Relaxed structures: Mo2SSe2Te

One point defect at a time was put into a sheet of Mo2SSe2Te: Mo vacancy (next to 2 S, 2 Se and 2 Te); Se vacancy (site 1 of 2). The perfect cell has 36 atoms. Its lattice was held, and the atoms relaxed.

A neutral Mo vacancy (next to 2 S, 2 Se and 2 Te) in a sheet of Mo2SSe2Te, 36-atom cell, relaxed in r2SCAN:
35
Lattice="0 -11.5384 0 10.0247 5.7692 0 0 0 16.6315" pbc="T T F"
Se 0 -9.743 6.509
Se 3.299 -9.603 6.536
Se 0 -3.856 6.487
Se 3.412 -3.798 6.521
Se 6.725 -3.834 6.536
Se 6.613 1.971 6.521
S 1.7 -1.012 6.74
S 8.325 4.757 6.74
S 1.7 -6.663 6.768
S 5.005 -6.707 6.768
S 5.02 -0.938 6.768
S 8.325 -0.894 6.768
Mo 1.73 -4.783 8.129
Mo 8.295 0.987 8.129
Mo 3.298 -7.66 8.177
Mo 6.655 -7.692 8.223
Mo 8.384 -4.861 8.171
Mo 5.028 -4.787 8.218
Mo 0 -1.937 8.188
Mo 3.369 -1.923 8.223
Mo 6.726 -1.891 8.177
Mo 1.641 0.908 8.171
Mo 4.996 0.982 8.218
Se 0 -9.686 9.814
Se 3.292 -9.602 9.815
Se 0 -3.872 9.764
Se 3.343 -3.846 9.843
Se 6.732 -3.832 9.815
Se 6.682 1.924 9.843
Te 1.527 -6.745 10.086
Te 4.954 -6.714 10.135
Te 1.67 -0.978 10.119
Te 8.498 -0.976 10.086
Te 5.071 -0.945 10.135
Te 8.355 4.791 10.119

A neutral Mo vacancy (next to 2 S, 2 Se and 2 Te) in a sheet of Mo2SSe2Te, 36-atom cell, relaxed in PBEsol:
35
Lattice="0 -11.3542 0 9.8679 5.6771 0 0 0 16.6315" pbc="T T F"
Se 0 -9.563 6.466
Se 3.272 -9.461 6.521
Se 0 -3.785 6.49
Se 3.333 -3.754 6.515
Se 6.596 -3.783 6.521
Se 6.534 1.923 6.515
S 1.671 -0.987 6.718
S 8.197 4.69 6.718
S 1.617 -6.609 6.802
S 4.918 -6.612 6.758
S 4.95 -0.935 6.758
S 8.251 -0.932 6.802
Mo 3.241 -7.558 8.173
Mo 6.558 -7.57 8.214
Mo 8.238 -4.767 8.159
Mo 1.676 -4.708 8.152
Mo 4.934 -4.719 8.216
Mo 0 -1.889 8.181
Mo 3.31 -1.893 8.214
Mo 6.627 -1.881 8.173
Mo 1.63 0.911 8.159
Mo 4.934 0.958 8.216
Mo 8.192 0.969 8.152
Se 0 -9.427 9.73
Se 3.254 -9.459 9.833
Se 0 -3.785 9.796
Se 6.614 -3.782 9.833
Se 3.277 -3.785 9.858
Se 6.591 1.892 9.858
Te 1.516 -6.629 10.124
Te 4.87 -6.621 10.136
Te 8.224 -6.617 10.119
Te 8.352 -0.952 10.124
Te 1.644 -0.94 10.119
Te 4.998 -0.944 10.136

A neutral Se vacancy (site 1 of 2) in a sheet of Mo2SSe2Te, 36-atom cell, relaxed in r2SCAN:
35
Lattice="0 -11.5384 0 10.0247 5.7692 0 0 0 16.6315" pbc="T T F"
Se 3.238 -9.625 6.537
Se 6.787 -3.856 6.537
Se 0 -3.82 6.515
Se 3.348 -3.848 6.5
Se 6.676 1.921 6.5
S 4.994 -6.741 6.727
S 8.395 -6.659 6.747
S 5.031 -0.971 6.727
S 1.629 -0.889 6.747
S 1.624 -6.796 6.75
S 8.401 -1.027 6.75
Mo 1.609 -10.553 8.247
Mo 0 -7.754 8.244
Mo 3.311 -7.713 8.195
Mo 6.688 -7.685 8.172
Mo 1.668 -4.81 8.166
Mo 5.024 -4.807 8.169
Mo 8.416 -4.784 8.247
Mo 0 -1.884 8.199
Mo 3.336 -1.916 8.172
Mo 6.714 -1.944 8.195
Mo 5.001 0.963 8.169
Mo 8.357 0.96 8.166
Se 6.694 -3.862 9.832
Se 0 -3.843 9.796
Se 3.343 -3.844 9.795
Se 3.33 1.908 9.832
Se 6.682 1.925 9.795
Se 0 -9.615 9.9
Te 1.658 -6.724 10.104
Te 5.012 -6.729 10.076
Te 8.345 -6.719 10.116
Te 5.013 -0.96 10.076
Te 8.366 -0.955 10.104
Te 1.68 -0.95 10.116

A neutral Se vacancy (site 1 of 2) in a sheet of Mo2SSe2Te, 36-atom cell, relaxed in PBEsol:
35
Lattice="0 -11.3542 0 9.8679 5.6771 0 0 0 16.6315" pbc="T T F"
Se 3.188 -9.474 6.531
Se 0 -3.758 6.509
Se 3.296 -3.786 6.493
Se 6.679 -3.796 6.531
Se 6.571 1.891 6.493
S 1.596 -6.689 6.739
S 4.914 -6.634 6.717
S 8.261 -6.551 6.736
S 4.953 -0.957 6.717
S 8.272 -1.012 6.739
S 1.607 -0.874 6.736
Mo 1.586 -10.383 8.25
Mo 0 -7.631 8.244
Mo 3.26 -7.589 8.19
Mo 6.586 -7.563 8.167
Mo 1.644 -4.734 8.166
Mo 4.945 -4.727 8.17
Mo 8.282 -4.706 8.25
Mo 0 -1.853 8.192
Mo 3.282 -1.886 8.167
Mo 6.608 -1.912 8.19
Mo 4.923 0.95 8.17
Mo 8.223 0.943 8.166
Se 0 -3.782 9.807
Se 3.29 -3.782 9.81
Se 6.587 -3.799 9.846
Se 3.281 1.878 9.846
Se 6.578 1.895 9.81
Se 0 -9.463 9.92
Te 1.635 -6.616 10.109
Te 4.935 -6.622 10.081
Te 8.215 -6.615 10.122
Te 1.653 -0.938 10.122
Te 4.933 -0.945 10.081
Te 8.233 -0.939 10.109
